Crystal record: TaNb2Cr3N6 (P31m)

This crystal was modelled from NbWN2 (P3m1; itself made from WN by substitution) by replacing W by Cr, then replacing 33.3% of the Nb by Ta in an ordered pattern.

How was it computed?
r2SCAN: meta-GGA DFT (VASP), gave the structure
PBEsol: plane-wave DFT (Quantum ESPRESSO), relaxed for itself
PET-OMat-S: machine-learned potential, relaxed for itself

Computing times, on virtual CPUs of a shared Intel Xeon server
Method | k-points | One run
r2SCAN (VASP) | 6×7×7 | not given
r2SCAN (GPAW) | 6×7×7 | 55 min on 8 CPUs
PBEsol (Quantum ESPRESSO) | 6×7×7 | not given
SCAN (VASP) | 6×7×7 | not given
PET-OMat-S | n/a | under 1 s on 1 CPU
One run is the wall time to compute the 12-atom cell from scratch, at fixed geometry with those k-points, plus any analysis of its bands, orbitals and charges, which differs between methods.

r2SCAN tends to overstate a metal's moments. The spins were started parallel, and another order may lie lower.

Where are the atoms?
The crystal is trigonal (P31m). Its primitive cell in fractional coordinates:
a, b, c = 5.548, 5.46, 5.46 Å; α, β, γ = 120°, 90°, 90°
N 0.964 0.0026 0
N 0.964 0.3333 0.6693
N 0.964 0.6641 0.3307
N 0.5094 0.3333 0
N 0.522 0.6667 0.6667
N 0.522 0 0.3333
Ta 0.145 0.3333 0
Nb 0.1586 0.6667 0.6667
Nb 0.1586 0 0.3333
Cr 0.6141 0.0017 0
Cr 0.6141 0.3333 0.6684
Cr 0.6141 0.665 0.3316

What does the calculation predict?
Formation energy (eV/atom): r2SCAN gives −0.750, PBEsol gives −0.720, PET-OMat-S gives −0.635
Spin moment per atom (μB): r2SCAN gives 0.39, PBEsol gives 0.31
Volume per atom (Å³): r2SCAN gives 11.94, PBEsol gives 11.39, PET-OMat-S gives 12.02
Bulk modulus (GPa): PET-OMat-S gives 196

It has no band gap in r2SCAN, and the states at the Fermi level are mainly Cr d and Nb d.

What is known of its stability?
At 0 K, PET-OMat-S finds no imaginary vibration in a supercell of 24 atoms.